Relaxed structures: MgPt3

One point defect at a time was put into MgPt3: Mg-on-Pt antisite (next to 2 Mg and 10 Pt); Mg-on-Pt antisite (next to 4 Mg and 8 Pt). The perfect cell has 32 atoms. Its lattice was held, and the atoms relaxed.

MgPt3 (Cmmm), relaxed in r2SCAN+D3(BJ)-ATM:
{"group": "Cmmm", "cell": {"a": 5.607, "b": 7.633, "c": 2.831}, "sites": [["Mg", "2a", 0, 0, 0], ["Pt", "2b", 0, 0.5, 0], ["Pt", "4f", 0.25, 0.25, 0.5]]}

A neutral Mg-on-Pt antisite (next to 2 Mg and 10 Pt) in MgPt3 (Cmmm), 32-atom cell, relaxed in r2SCAN:
{"group": "Fmmm", "cell": {"a": 11.24, "b": 11.356, "c": 15.293}, "sites": [["Mg", "4b", 0, 0, 0.5], ["Mg", "8c", 0, 0.25, 0.25], ["Mg", "8e", 0.25, 0.25, 0], ["Mg", "8g", 0.2424, 0, 0], ["Mg", "8i", 0, 0, 0.2507], ["Pt", "4a", 0, 0, 0], ["Pt", "8d", 0.25, 0, 0.25], ["Pt", "8f", 0.25, 0.25, 0.25], ["Pt", "8h", 0, 0.2475, 0.5], ["Pt", "32p", 0.1248, 0.1262, 0.125], ["Pt", "32p", 0.1254, 0.1235, 0.3762]]}

A neutral Mg-on-Pt antisite (next to 2 Mg and 10 Pt) in MgPt3 (Cmmm), 32-atom cell, relaxed in PBEsol:
{"group": "Fmmm", "cell": {"a": 11.2, "b": 11.252, "c": 15.274}, "sites": [["Mg", "4b", 0, 0, 0.5], ["Mg", "8c", 0, 0.25, 0.25], ["Mg", "8e", 0.25, 0.25, 0], ["Mg", "8g", 0.2434, 0, 0], ["Mg", "8i", 0, 0, 0.2507], ["Pt", "4a", 0, 0, 0], ["Pt", "8d", 0.25, 0, 0.25], ["Pt", "8f", 0.25, 0.25, 0.25], ["Pt", "8h", 0, 0.2482, 0.5], ["Pt", "32p", 0.1248, 0.1259, 0.1251], ["Pt", "32p", 0.1254, 0.1241, 0.3759]]}

A neutral Mg-on-Pt antisite (next to 4 Mg and 8 Pt) in MgPt3 (Cmmm), 32-atom cell, relaxed in r2SCAN:
{"group": "C2/m", "cell": {"a": 11.24, "b": 11.356, "c": 9.49, "beta": 126.31}, "sites": [["Mg", "2d", 0, 0.5, 0.5], ["Mg", "8j", 0.0006, 0.3713, 0.7598], ["Mg", "8j", 0.002, 0.1242, 0.252], ["Pt", "2a", 0, 0, 0], ["Pt", "2b", 0, 0.5, 0], ["Pt", "2c", 0, 0, 0.5], ["Pt", "4e", 0.25, 0.25, 0], ["Pt", "4f", 0.25, 0.25, 0.5], ["Pt", "4g", 0, 0.2493, 0], ["Pt", "4h", 0, 0.253, 0.5], ["Pt", "4i", 0.2394, 0.5, 0.49], ["Pt", "4i", 0.25, 0.5, 0.9995], ["Pt", "8j", 0.2462, 0.3762, 0.7473], ["Pt", "8j", 0.2476, 0.1254, 0.7492]]}

A neutral Mg-on-Pt antisite (next to 4 Mg and 8 Pt) in MgPt3 (Cmmm), 32-atom cell, relaxed in PBEsol:
{"group": "C2/m", "cell": {"a": 11.2, "b": 11.252, "c": 9.47, "beta": 126.25}, "sites": [["Mg", "2d", 0, 0.5, 0.5], ["Mg", "8j", 0.0005, 0.3714, 0.7587], ["Mg", "8j", 0.0018, 0.1242, 0.2517], ["Pt", "2a", 0, 0, 0], ["Pt", "2b", 0, 0.5, 0], ["Pt", "2c", 0, 0, 0.5], ["Pt", "4e", 0.25, 0.25, 0], ["Pt", "4f", 0.25, 0.25, 0.5], ["Pt", "4g", 0, 0.2496, 0], ["Pt", "4h", 0, 0.2523, 0.5], ["Pt", "4i", 0.2412, 0.5, 0.4916], ["Pt", "4i", 0.2499, 0.5, 0.9993], ["Pt", "8j", 0.2471, 0.3757, 0.7479], ["Pt", "8j", 0.248, 0.1252, 0.7495]]}

A neutral Mg-on-Pt antisite (next to 4 Mg and 8 Pt) in MgPt3 (Cmmm), 32-atom cell, relaxed in r2SCAN+D3(BJ)-ATM:
{"group": "C2/m", "cell": {"a": 11.215, "b": 11.324, "c": 9.471, "beta": 126.3}, "sites": [["Mg", "2d", 0, 0.5, 0.5], ["Mg", "8j", 0.0007, 0.3713, 0.7596], ["Mg", "8j", 0.002, 0.1242, 0.252], ["Pt", "2a", 0, 0, 0], ["Pt", "2b", 0, 0.5, 0], ["Pt", "2c", 0, 0, 0.5], ["Pt", "4e", 0.25, 0.25, 0], ["Pt", "4f", 0.25, 0.25, 0.5], ["Pt", "4g", 0, 0.2493, 0], ["Pt", "4h", 0, 0.2531, 0.5], ["Pt", "4i", 0.2393, 0.5, 0.49], ["Pt", "4i", 0.25, 0, 0.0004], ["Pt", "8j", 0.2463, 0.3762, 0.7473], ["Pt", "8j", 0.2475, 0.1254, 0.7492]]}
